Monoclinic Mo2Sn2Se5S3 from first principles

Mo2Sn2Se5S3 was modelled from WSnS4 (Pmmn; itself made from WS2 by substitution) by replacing W by Mo, then replacing 62.5% of the S by Se in an ordered pattern.

How was it computed?
r2SCAN+rVV10: meta-GGA DFT (VASP), gave the structure
HSE06: hybrid DFT (VASP), at the r2SCAN+rVV10 geometry
rev-vdW-DF2: plane-wave DFT (VASP), relaxed for itself

Computing times, on virtual CPUs of a shared Intel Xeon server
Method | k-points | One run
r2SCAN+rVV10 (VASP) | 10×3×5 | 4.4 min on 12 CPUs
rev-vdW-DF2 (VASP) | 10×3×5 | 2 min on 8 CPUs
r2SCAN-L (VASP) | 10×3×5 | 3 min on 6 CPUs
HSE06 (VASP) | 10×4×6 | 2 h on 16 CPUs
One run is the wall time to compute the 12-atom cell from scratch, at fixed geometry with those k-points, plus any analysis of its bands, orbitals and charges, which differs between methods. HSE06 (VASP) takes its exact exchange from every second k-point along each axis.

The formation energy's elemental references include the S8 molecule. HSE06 tends to make a metal's bands too wide and its moments too large, so a GGA is often nearer to measurement. The density of states is a broadened average over interpolated bands, and can be 20% or more from the value at the Fermi level itself.

What does the calculation predict?
Property | Method and value
Formation energy (eV/atom) | r2SCAN+rVV10 gives −0.365, rev-vdW-DF2 gives −0.345
Volume per atom (Å³) | r2SCAN+rVV10 gives 22.86, rev-vdW-DF2 gives 22.50
Density of states within 0.4 eV of E_F (states/eV per atom) | r2SCAN+rVV10 gives 0.36, HSE06 gives 0.22, rev-vdW-DF2 gives 0.43

It has no band gap in r2SCAN+rVV10, and the states at the Fermi level are mainly Mo d and Se p. It has none in HSE06 either.

Where are the atoms?
data_Mo2Sn2Se5S3
_symmetry_space_group_name_H-M 'Pm'
_symmetry_Int_Tables_number 6
_cell_length_a 6.505
_cell_length_b 3.449
_cell_length_c 12.237
_cell_angle_alpha 90
_cell_angle_beta 92.42
_cell_angle_gamma 90
loop_
_atom_site_label
_atom_site_fract_x
_atom_site_fract_y
_atom_site_fract_z
S1 0.5222 0.5 0.6312
Se1 0.8921 0.5 0.1414
Se2 0.5674 0.5 0.3795
Se3 0.8683 0.5 0.8706
Se4 0.0778 0 0.6241
S2 0.4563 0 0.126
S3 0.1476 0 0.3619
Se5 0.4327 0 0.8708
Sn1 0.9457 0.5 0.4694
Sn2 0.0952 0 0.0048
Mo1 0.585 0.5 0.0069
Mo2 0.4099 0 0.5135